Na2HfI6 (R-3)

The starting structure is a calculated one, made by putting other elements into a structure from the Materials Project or the Crystallography Open Database and relaxing it with the learned potential PET-OMat.

VASP relaxed the cell in HSE06+D3, with PBE PAW potentials (Na_pv, I_GW, Hf_pv), a 450 eV cutoff, Gaussian smearing of 0.02 eV, 25% exact exchange screened at 0.2 1/Å, Pulay mixing, and energies, forces and stresses corrected to twice the k-points along each axis by r2SCAN's change. That geometry also served for G0W0@r2SCAN (VASP).

Computing times, on virtual CPUs of a shared Intel Xeon server
Method | k-points | One run
HSE06+D3 (VASP) | 2×2×2 | 4.4 min on 4 CPUs
r2SCAN+D3(BJ) (VASP) | 4×4×4 | 2.2 min on 4 CPUs
mBEEF (VASP) | 4×4×4 | 7.7 min on 1 CPU
r2SCAN (VASP) | 4×4×4 | 8.1 min on 1 CPU
G0W0@r2SCAN (VASP) | 3×3×3 | 8.8 min on 16 CPUs
evGW0@r2SCAN (VASP) | 3×3×3 | 22 min on 16 CPUs
One run is the wall time to compute the 9-atom cell from scratch, at fixed geometry with those k-points, plus any analysis of its bands, orbitals and charges, which differs between methods. Semilocal runs correct the energies, forces and stresses of HSE06+D3 (VASP) for a coarse k-mesh, and a single run's time leaves them out.

The G0W0@r2SCAN gap is rough, as its basis and k-mesh aren't fully converged. Spin-orbit coupling is left out of the properties listed below, though the crystal holds I. HSE06+D3 (VASP): In tests on layered crystals, this functional mostly had a layer's own lattice within 1%, but put the layers 2 to 3% too far apart. The HSE06+D3 k-mesh is coarse, which can put its gap about 0.05 eV off.

data_Na2HfI6
_symmetry_space_group_name_H-M 'R-3'
_symmetry_Int_Tables_number 148
_cell_length_a 7.683
_cell_length_b 7.683
_cell_length_c 20.665
_cell_angle_alpha 90
_cell_angle_beta 90
_cell_angle_gamma 120
loop_
_atom_site_label
_atom_site_fract_x
_atom_site_fract_y
_atom_site_fract_z
Na1 0 0 0.3275
I1 0.0117 0.3043 0.0815
Hf1 0 0 0

Property | Method and value
Band gap (eV) | HSE06+D3 gives 3.18, G0W0@r2SCAN gives 4.07
Volume per atom (Å³) | HSE06+D3 gives 39.12

In HSE06+D3 the gap is nearly direct; the valence edge is mainly I p; the conduction edge is mainly Hf d. The self-consistent evGW0@r2SCAN in the program VASP gives a band gap of 4.39 eV. Local-orbital LDA in the program GPAW disagrees on the band gap, giving 2.09 eV. LDA in the program GPAW disagrees on the band gap, giving 2.11 eV.

At 0 K, the machine-learned potential PET-OMat-S+D3(BJ) finds no imaginary vibration in a supercell of 72 atoms.